Relaxed structures: Y4Ge2N

In Y4Ge2N, every Ge atom was replaced by Si or Sn. Each began in the structure of Y4Ge2N, and the atoms and the lattice relaxed within its symmetry.

Y4Ge2N (I4/mmm), relaxed in optB86b-vdW (VASP):
{"group": "I4/mmm", "cell": {"a": 4.558, "c": 15.153}, "sites": [["Ge", "4e", 0, 0, 0.3618], ["N", "2a", 0, 0, 0], ["Y", "4c", 0, 0.5, 0], ["Y", "4e", 0, 0, 0.1691]]}

Y4Ge2N (I4/mmm), relaxed in r2SCAN+SOC (our DFT code):
{"group": "I4/mmm", "cell": {"a": 4.576, "c": 15.261}, "sites": [["Ge", "4e", 0, 0, 0.3617], ["N", "2a", 0, 0, 0], ["Y", "4c", 0, 0.5, 0], ["Y", "4e", 0, 0, 0.1696]]}

Y4Si2N (I4/mmm), relaxed in PBEsol (our DFT code):
{"group": "I4/mmm", "cell": {"a": 4.522, "c": 15.031}, "sites": [["N", "2a", 0, 0, 0], ["Si", "4e", 0, 0, 0.3628], ["Y", "4c", 0, 0.5, 0], ["Y", "4e", 0, 0, 0.1694]]}

Y4Sn2N (I4/mmm), relaxed in PBEsol (our DFT code):
{"group": "I4/mmm", "cell": {"a": 4.646, "c": 15.779}, "sites": [["N", "2a", 0, 0, 0], ["Sn", "4e", 0, 0, 0.358], ["Y", "4c", 0, 0.5, 0], ["Y", "4e", 0, 0, 0.16]]}

Y4Sn2N (I4/mmm), relaxed in optB86b-vdW (VASP):
{"group": "I4/mmm", "cell": {"a": 4.666, "c": 15.853}, "sites": [["N", "2a", 0, 0, 0], ["Sn", "4e", 0, 0, 0.3578], ["Y", "4c", 0, 0.5, 0], ["Y", "4e", 0, 0, 0.1604]]}

Y4Sn2N (I4/mmm), relaxed in r2SCAN+SOC (our DFT code):
{"group": "I4/mmm", "cell": {"a": 4.688, "c": 16.0}, "sites": [["N", "2a", 0, 0, 0], ["Sn", "4e", 0, 0, 0.3581], ["Y", "4c", 0, 0.5, 0], ["Y", "4e", 0, 0, 0.1611]]}

Y4Sn2N (I4/mmm), held on the lattice of Y4Ge2N, relaxed in r2SCAN (our DFT code):
{"group": "I4/mmm", "cell": {"a": 4.576, "c": 15.263}, "sites": [["N", "2a", 0, 0, 0], ["Sn", "4e", 0, 0, 0.3577], ["Y", "4c", 0, 0.5, 0], ["Y", "4e", 0, 0, 0.1623]]}

Y4Sn2N (I4/mmm), held on the lattice of Y4Ge2N, relaxed in PBEsol (our DFT code):
{"group": "I4/mmm", "cell": {"a": 4.54, "c": 15.078}, "sites": [["N", "2a", 0, 0, 0], ["Sn", "4e", 0, 0, 0.3577], ["Y", "4c", 0, 0.5, 0], ["Y", "4e", 0, 0, 0.1616]]}
